Relaxed structures: In8P2As3Sb3

In In8P2As3Sb3, one In atom in 24 (site 1 of 8) was replaced by Zn or Pb. All runs used one cell of 48 atoms, in which the atoms and the lattice relaxed.

In8P2As3Sb3 (Cm), relaxed in r2SCAN:
{"group": "Cm", "cell": {"a": 7.621, "b": 4.4, "c": 28.961, "beta": 95.04}, "sites": [["As", "2a", 0, 0.5, 0.5001], ["As", "2a", 0.1239, 0.5, 0.8717], ["As", "2a", 0.3762, 0, 0.1285], ["In", "2a", 0.0934, 0.5, 0.7802], ["In", "2a", 0.0979, 0, 0.2938], ["In", "2a", 0.2148, 0, 0.6443], ["In", "2a", 0.2193, 0.5, 0.1578], ["In", "2a", 0.3431, 0.5, 0.5293], ["In", "2a", 0.3457, 0, 0.037], ["In", "2a", 0.467, 0.5, 0.9009], ["In", "2a", 0.4694, 0, 0.4083], ["P", "2a", 0.1275, 0, 0.3824], ["P", "2a", 0.3728, 0.5, 0.6183], ["Sb", "2a", 0.2475, 0, 0.7425], ["Sb", "2a", 0.2519, 0.5, 0.2558], ["Sb", "2a", 0.4997, 0.5, 0.9991]]}

In8P2As3Sb3 (Cm), relaxed in PBEsol:
{"group": "Cm", "cell": {"a": 7.583, "b": 4.378, "c": 28.826, "beta": 95.04}, "sites": [["As", "2a", 0.1238, 0.5, 0.8714], ["As", "2a", 0.3761, 0, 0.1284], ["As", "2a", 0.5, 0, 0.4998], ["In", "2a", 0.0305, 0.5, 0.5917], ["In", "2a", 0.033, 0, 0.0992], ["In", "2a", 0.1543, 0.5, 0.9629], ["In", "2a", 0.1569, 0, 0.4707], ["In", "2a", 0.2807, 0, 0.8421], ["In", "2a", 0.2853, 0.5, 0.356], ["In", "2a", 0.402, 0.5, 0.7059], ["In", "2a", 0.4067, 0, 0.2199], ["P", "2a", 0.1272, 0, 0.3816], ["P", "2a", 0.3724, 0.5, 0.6174], ["Sb", "2a", 0.0004, 0, 0.001], ["Sb", "2a", 0.2481, 0, 0.7441], ["Sb", "2a", 0.2526, 0.5, 0.2578]]}

Zn substituting for In (site 1 of 8) in In8P2As3Sb3 (Cm), 1 in 24, spin-polarized, relaxed in r2SCAN:
48
Lattice="6.5573 -3.7859 -0.0003 -0.0002 -7.5721 -0.0001 2.1867 -1.2625 -28.8801" pbc="T T T"
Sb 6.417 -8.916 -28.843
Sb 4.372 -4.885 -28.843
Sb 2.328 -1.344 -28.843
In 2.187 -6.311 -27.862
In 6.558 -6.31 -27.862
Zn 4.373 -2.525 -27.738
As 4.372 -2.524 -25.307
As 2.186 -6.31 -25.213
As 6.558 -6.31 -25.213
In 4.372 -7.603 -24.398
In 2.213 -3.771 -24.398
In 6.532 -3.771 -24.398
Sb 4.372 -7.575 -21.548
Sb 2.188 -3.785 -21.547
Sb 6.556 -3.785 -21.547
In 6.559 -8.833 -20.411
In 4.372 -5.05 -20.411
In 2.185 -1.261 -20.411
P 6.559 -8.834 -17.857
P 4.372 -5.049 -17.857
P 2.186 -1.262 -17.856
In 2.186 -6.31 -17.098
In 6.558 -6.31 -17.098
In 4.372 -2.524 -17.1
As 2.186 -6.31 -14.448
As 6.557 -6.31 -14.448
As 4.373 -2.524 -14.45
In 4.371 -7.573 -13.594
In 2.186 -3.785 -13.594
In 6.558 -3.787 -13.594
P 4.371 -7.573 -11.024
P 2.186 -3.785 -11.024
P 6.559 -3.787 -11.024
In 6.558 -8.834 -10.268
In 4.372 -5.048 -10.267
In 2.186 -1.262 -10.258
Sb 6.558 -8.834 -7.432
Sb 4.372 -5.048 -7.431
Sb 2.186 -1.262 -7.419
In 2.186 -6.305 -6.284
In 6.553 -6.313 -6.284
In 4.376 -2.527 -6.285
As 2.186 -6.304 -3.662
As 6.552 -6.313 -3.662
As 4.377 -2.527 -3.662
In 4.367 -7.575 -2.779
In 2.186 -3.78 -2.779
In 6.563 -3.789 -2.78

Zn substituting for In (site 1 of 8) in In8P2As3Sb3 (Cm), 1 in 24, spin-polarized, relaxed in PBEsol:
48
Lattice="6.5229 -3.766 -0.0004 -0.0004 -7.5327 -0.0002 2.1758 -1.2562 -28.7498" pbc="T T T"
Sb 6.373 -8.875 -28.712
Sb 4.35 -4.848 -28.712
Sb 2.326 -1.343 -28.712
In 2.176 -6.278 -27.746
In 6.525 -6.278 -27.746
Zn 4.351 -2.512 -27.6
As 4.35 -2.511 -25.188
As 2.175 -6.278 -25.106
As 6.524 -6.278 -25.106
In 4.35 -7.56 -24.286
In 2.198 -3.754 -24.286
In 6.501 -3.754 -24.286
Sb 4.349 -7.534 -21.453
Sb 2.176 -3.766 -21.453
Sb 6.523 -3.766 -21.453
In 6.524 -8.788 -20.316
In 4.349 -5.023 -20.316
In 2.175 -1.256 -20.315
P 6.524 -8.788 -17.774
P 4.349 -5.023 -17.774
P 2.175 -1.255 -17.773
In 2.175 -6.278 -17.025
In 6.524 -6.278 -17.025
In 4.35 -2.511 -17.027
As 2.175 -6.277 -14.384
As 6.523 -6.278 -14.384
As 4.35 -2.511 -14.385
In 4.348 -7.534 -13.53
In 2.175 -3.765 -13.53
In 6.525 -3.767 -13.53
P 4.348 -7.534 -10.972
P 2.175 -3.765 -10.972
P 6.525 -3.767 -10.972
In 6.523 -8.788 -10.225
In 4.349 -5.022 -10.225
In 2.175 -1.256 -10.213
Sb 6.523 -8.788 -7.404
Sb 4.349 -5.022 -7.404
Sb 2.174 -1.255 -7.389
In 2.174 -6.271 -6.255
In 6.517 -6.28 -6.255
In 4.354 -2.514 -6.255
As 2.174 -6.271 -3.643
As 6.517 -6.28 -3.643
As 4.354 -2.514 -3.643
In 4.344 -7.536 -2.763
In 2.174 -3.761 -2.763
In 6.528 -3.769 -2.764

Zn substituting for In (site 1 of 8) in In8P2As3Sb3 (Cm), 1 in 24, spin-polarized, relaxed in HSE06:
48
Lattice="6.5553 -3.7847 -0.0014 0.0027 -7.5647 -0.0007 2.1898 -1.2643 -28.873" pbc="T T T"
Sb 6.424 -8.907 -28.854
Sb 4.373 -4.89 -28.853
Sb 2.322 -1.341 -28.852
In 2.189 -6.306 -27.853
In 6.558 -6.307 -27.854
Zn 4.372 -2.524 -27.711
As 4.373 -2.525 -25.268
As 2.19 -6.306 -25.204
As 6.559 -6.308 -25.205
In 4.374 -7.593 -24.378
In 2.21 -3.772 -24.377
In 6.536 -3.773 -24.377
Sb 4.374 -7.57 -21.534
Sb 2.19 -3.783 -21.533
Sb 6.556 -3.785 -21.533
In 6.567 -8.831 -20.405
In 4.379 -5.051 -20.404
In 2.191 -1.265 -20.403
P 6.562 -8.83 -17.853
P 4.375 -5.048 -17.852
P 2.189 -1.264 -17.851
In 2.191 -6.307 -17.093
In 6.56 -6.309 -17.094
In 4.375 -2.526 -17.094
As 2.191 -6.306 -14.443
As 6.56 -6.309 -14.444
As 4.375 -2.526 -14.444
In 4.375 -7.569 -13.587
In 2.19 -3.784 -13.586
In 6.559 -3.787 -13.587
P 4.375 -7.569 -11.02
P 2.19 -3.784 -11.019
P 6.56 -3.787 -11.02
In 6.561 -8.83 -10.263
In 4.375 -5.047 -10.262
In 2.189 -1.264 -10.254
Sb 6.561 -8.83 -7.433
Sb 4.375 -5.047 -7.432
Sb 2.188 -1.263 -7.421
In 2.182 -6.297 -6.299
In 6.546 -6.306 -6.3
In 4.368 -2.522 -6.3
As 2.188 -6.3 -3.673
As 6.552 -6.309 -3.674
As 4.375 -2.526 -3.674
In 4.368 -7.569 -2.797
In 2.186 -3.778 -2.796
In 6.559 -3.787 -2.797

Zn substituting for In (site 1 of 8) in In8P2As3Sb3 (Cm), 1 in 24, spin-polarized, relaxed in r2SCANh:
48
Lattice="6.5399 -3.7758 -0.0017 0.0035 -7.5456 -0.0008 2.1856 -1.2618 -28.7916" pbc="T T T"
Sb 6.407 -8.887 -28.764
Sb 4.364 -4.875 -28.764
Sb 2.321 -1.34 -28.763
In 2.184 -6.29 -27.773
In 6.543 -6.292 -27.774
Zn 4.362 -2.518 -27.646
As 4.364 -2.52 -25.218
As 2.186 -6.291 -25.134
As 6.545 -6.293 -25.135
In 4.365 -7.579 -24.318
In 2.21 -3.761 -24.317
In 6.518 -3.763 -24.317
Sb 4.367 -7.555 -21.479
Sb 2.19 -3.774 -21.478
Sb 6.54 -3.776 -21.479
In 6.554 -8.809 -20.351
In 4.369 -5.041 -20.35
In 2.184 -1.261 -20.349
P 6.548 -8.808 -17.804
P 4.366 -5.036 -17.803
P 2.184 -1.261 -17.802
In 2.187 -6.292 -17.044
In 6.545 -6.294 -17.044
In 4.365 -2.52 -17.047
As 2.187 -6.291 -14.402
As 6.545 -6.294 -14.403
As 4.365 -2.52 -14.404
In 4.365 -7.551 -13.551
In 2.185 -3.775 -13.551
In 6.544 -3.778 -13.552
P 4.365 -7.55 -10.989
P 2.185 -3.775 -10.988
P 6.544 -3.778 -10.989
In 6.546 -8.808 -10.233
In 4.365 -5.035 -10.232
In 2.183 -1.261 -10.223
Sb 6.546 -8.809 -7.409
Sb 4.365 -5.034 -7.408
Sb 2.182 -1.26 -7.396
In 2.179 -6.281 -6.275
In 6.532 -6.292 -6.276
In 4.358 -2.516 -6.276
As 2.183 -6.284 -3.658
As 6.537 -6.295 -3.658
As 4.366 -2.521 -3.658
In 4.357 -7.551 -2.783
In 2.181 -3.768 -2.782
In 6.545 -3.779 -2.783

Pb substituting for In (site 1 of 8) in In8P2As3Sb3 (Cm), 1 in 24, relaxed in r2SCAN:
48
Lattice="6.6158 -3.8196 -0.0011 -0.0008 -7.6406 -0.0005 2.2088 -1.2752 -28.9493" pbc="T T T"
Pb 4.412 -2.547 -27.874
In 2.21 -6.369 -27.829
In 6.619 -6.37 -27.829
As 2.208 -6.369 -25.191
As 6.618 -6.368 -25.191
As 4.413 -2.548 -25.089
In 4.413 -7.623 -24.317
In 2.192 -3.832 -24.316
In 6.635 -3.831 -24.318
Sb 4.412 -7.635 -21.494
Sb 2.201 -3.825 -21.494
Sb 6.624 -3.824 -21.495
In 6.614 -8.918 -20.406
In 4.413 -5.09 -20.406
In 2.212 -1.277 -20.405
P 6.615 -8.916 -17.852
P 4.412 -5.092 -17.852
P 2.209 -1.275 -17.851
In 2.207 -6.369 -17.114
In 6.618 -6.368 -17.115
In 4.413 -2.548 -17.109
As 2.206 -6.369 -14.464
As 6.618 -6.367 -14.465
As 4.412 -2.547 -14.46
In 4.413 -7.64 -13.631
In 2.206 -3.823 -13.63
In 6.617 -3.82 -13.631
P 4.413 -7.64 -11.06
P 2.206 -3.823 -11.06
P 6.616 -3.82 -11.06
In 6.617 -8.915 -10.326
In 4.412 -5.094 -10.326
In 2.207 -1.274 -10.334
Sb 6.615 -8.913 -7.483
Sb 4.41 -5.093 -7.483
Sb 2.205 -1.273 -7.496
In 2.205 -6.373 -6.414
In 6.621 -6.364 -6.414
In 4.407 -2.544 -6.414
As 2.205 -6.372 -3.76
As 6.62 -6.364 -3.76
As 4.407 -2.544 -3.76
In 4.412 -7.64 -2.949
In 2.206 -3.822 -2.949
In 6.616 -3.82 -2.948
Sb 4.488 -7.597 -0.094
Sb 2.206 -3.91 -0.094
Sb 6.535 -3.773 -0.095

Pb substituting for In (site 1 of 8) in In8P2As3Sb3 (Cm), 1 in 24, relaxed in PBEsol:
48
Lattice="6.5869 -3.803 -0.0014 -0.0007 -7.6071 -0.0007 2.2001 -1.2702 -28.78" pbc="T T T"
In 2.202 -6.341 -27.651
In 6.591 -6.344 -27.651
Pb 4.393 -2.537 -27.726
As 2.199 -6.341 -25.029
As 6.59 -6.341 -25.03
As 4.394 -2.537 -24.966
In 4.395 -7.593 -24.176
In 2.186 -3.814 -24.175
In 6.605 -3.813 -24.177
Sb 4.395 -7.606 -21.371
Sb 2.197 -3.807 -21.37
Sb 6.594 -3.807 -21.372
In 6.589 -8.878 -20.282
In 4.396 -5.071 -20.281
In 2.202 -1.271 -20.281
P 6.589 -8.877 -17.742
P 4.394 -5.072 -17.742
P 2.199 -1.27 -17.741
In 2.199 -6.341 -17.019
In 6.59 -6.341 -17.02
In 4.395 -2.537 -17.016
As 2.197 -6.341 -14.379
As 6.589 -6.339 -14.379
As 4.393 -2.536 -14.376
In 4.394 -7.607 -13.55
In 2.197 -3.806 -13.549
In 6.589 -3.804 -13.55
P 4.393 -7.607 -10.988
P 2.197 -3.805 -10.987
P 6.588 -3.804 -10.987
In 6.589 -8.876 -10.278
In 4.393 -5.072 -10.277
In 2.198 -1.269 -10.285
Sb 2.194 -1.267 -7.455
Sb 6.585 -8.873 -7.447
Sb 4.39 -5.07 -7.446
In 2.194 -6.343 -6.38
In 6.589 -6.336 -6.38
In 4.387 -2.533 -6.38
As 2.196 -6.339 -3.735
As 6.587 -6.339 -3.735
As 4.392 -2.536 -3.735
In 4.388 -7.609 -2.936
In 2.196 -3.8 -2.935
In 6.591 -3.805 -2.934
Sb 4.473 -7.562 -0.093
Sb 2.197 -3.897 -0.092
Sb 6.502 -3.754 -0.092
